Relaxed structures: ScZr2C3

Films of ScZr2C3 with (001) faces were cut to different thicknesses. Each has the bulk's composition, and bare surfaces. The in-plane lattice was held at the bulk's, and all atoms relaxed.

The (001) surface of ScZr2C3 (I4/mmm), 6.9 Å film, relaxed in LDA (GPAW):
6
Lattice="3.2639 0 0 0 3.2639 0 0 0 17.6267" pbc="T T F"
C 1.632 1.632 6.544
Zr 0 0 6.59
C 0 0 8.813
Sc 1.632 1.632 8.813
Zr 0 0 11.037
C 1.632 1.632 11.083

The (001) surface of ScZr2C3 (I4/mmm), 13.8 Å film, relaxed in LDA (GPAW):
12
Lattice="3.2639 0 0 0 3.2639 0 0 0 24.5454" pbc="T T F"
C 1.632 1.632 6.527
Zr 0 0 6.564
C 0 0 8.778
Sc 1.632 1.632 8.81
Zr 0 0 11.094
C 1.632 1.632 11.115
C 0 0 13.43
Zr 1.632 1.632 13.452
Sc 0 0 15.735
C 1.632 1.632 15.768
C 0 0 18.018
Zr 1.632 1.632 17.981

The (001) surface of ScZr2C3 (I4/mmm), 20.8 Å film, relaxed in LDA (GPAW):
18
Lattice="3.2639 0 0 0 3.2639 0 0 0 31.4641" pbc="T T F"
C 1.632 1.632 6.531
Zr 0 0 6.573
C 0 0 8.79
Sc 1.632 1.632 8.812
Zr 0 0 11.086
C 1.632 1.632 11.126
C 0 0 13.425
Zr 1.632 1.632 13.434
Sc 0 0 15.732
C 1.632 1.632 15.732
C 0 0 18.039
Zr 1.632 1.632 18.03
C 1.632 1.632 20.338
Zr 0 0 20.378
C 0 0 22.674
Sc 1.632 1.632 22.652
Zr 0 0 24.892
C 1.632 1.632 24.933
